Relaxed structures: Sn2GeSi3N8

Biaxial strain was applied to Sn2GeSi3N8 in the (001) plane. Positive strain is tensile. Indices refer to the conventional cell of the ordered crystal (Pm). The atoms and the rest of the lattice relaxed, so that the only stress is the imposed one.

Sn2GeSi3N8 (Pm), -1% biaxial strain in the (001) plane, relaxed in PBEsol (VASP):
{"group": "Pm", "cell": {"a": 7.907, "b": 3.062, "c": 8.025, "beta": 117.26}, "sites": [["Ge", "1b", 0.8161, 0.5, 0.5711], ["N", "1a", 0.3585, 0, 0.6825], ["N", "1a", 0.3798, 0, 0.3353], ["N", "1a", 0.6832, 0, 0.0184], ["N", "1a", 0.9649, 0, 0.6287], ["N", "1b", 0.2794, 0.5, 0.0194], ["N", "1b", 0.6631, 0.5, 0.3148], ["N", "1b", 0.6818, 0.5, 0.7125], ["N", "1b", 0.995, 0.5, 0.2764], ["Si", "1a", 0.6041, 0, 0.7718], ["Si", "1b", 0.4241, 0.5, 0.2563], ["Si", "1b", 0.7518, 0.5, 0.1525], ["Sn", "1a", 0.1622, 0, 0.4083], ["Sn", "1a", 0.2358, 0, 0.8519]]}

Sn2GeSi3N8 (Pm), -2% biaxial strain in the (001) plane, relaxed in PBEsol (VASP):
{"group": "Pm", "cell": {"a": 7.827, "b": 3.031, "c": 8.049, "beta": 116.79}, "sites": [["Ge", "1b", 0.8154, 0.5, 0.5663], ["N", "1a", 0.3599, 0, 0.6849], ["N", "1a", 0.3795, 0, 0.3389], ["N", "1a", 0.6829, 0, 0.0168], ["N", "1a", 0.9679, 0, 0.6238], ["N", "1b", 0.2751, 0.5, 0.0215], ["N", "1b", 0.6619, 0.5, 0.3126], ["N", "1b", 0.6858, 0.5, 0.7129], ["N", "1b", 0.9957, 0.5, 0.2743], ["Si", "1a", 0.6064, 0, 0.7724], ["Si", "1b", 0.4214, 0.5, 0.2568], ["Si", "1b", 0.752, 0.5, 0.151], ["Sn", "1a", 0.1606, 0, 0.414], ["Sn", "1a", 0.2356, 0, 0.8538]]}

Sn2GeSi3N8 (Pm), -3% biaxial strain in the (001) plane, relaxed in PBEsol (VASP):
{"group": "Pm", "cell": {"a": 7.747, "b": 3.0, "c": 8.076, "beta": 116.37}, "sites": [["Ge", "1b", 0.8141, 0.5, 0.5618], ["N", "1a", 0.3611, 0, 0.687], ["N", "1a", 0.3794, 0, 0.342], ["N", "1a", 0.6828, 0, 0.0154], ["N", "1a", 0.9701, 0, 0.6198], ["N", "1b", 0.2709, 0.5, 0.0232], ["N", "1b", 0.6608, 0.5, 0.3105], ["N", "1b", 0.6897, 0.5, 0.7135], ["N", "1b", 0.9968, 0.5, 0.2726], ["Si", "1a", 0.6087, 0, 0.7733], ["Si", "1b", 0.4187, 0.5, 0.2568], ["Si", "1b", 0.7526, 0.5, 0.1498], ["Sn", "1a", 0.1593, 0, 0.419], ["Sn", "1a", 0.2351, 0, 0.8552]]}

Sn2GeSi3N8 (Pm), -3% biaxial strain in the (001) plane, other dimensions held, relaxed in PBEsol (VASP):
{"group": "Pm", "cell": {"a": 7.747, "b": 3.0, "c": 7.951, "beta": 117.04}, "sites": [["Ge", "1b", 0.8192, 0.5, 0.5659], ["N", "1a", 0.3603, 0, 0.6846], ["N", "1a", 0.384, 0, 0.3483], ["N", "1a", 0.6761, 0, 0.0136], ["N", "1a", 0.9734, 0, 0.6209], ["N", "1b", 0.2653, 0.5, 0.0253], ["N", "1b", 0.6614, 0.5, 0.3116], ["N", "1b", 0.6919, 0.5, 0.7147], ["N", "1b", 0.9941, 0.5, 0.2643], ["Si", "1a", 0.6074, 0, 0.7691], ["Si", "1b", 0.4211, 0.5, 0.2617], ["Si", "1b", 0.7486, 0.5, 0.1474], ["Sn", "1a", 0.1558, 0, 0.4139], ["Sn", "1a", 0.2414, 0, 0.8588]]}
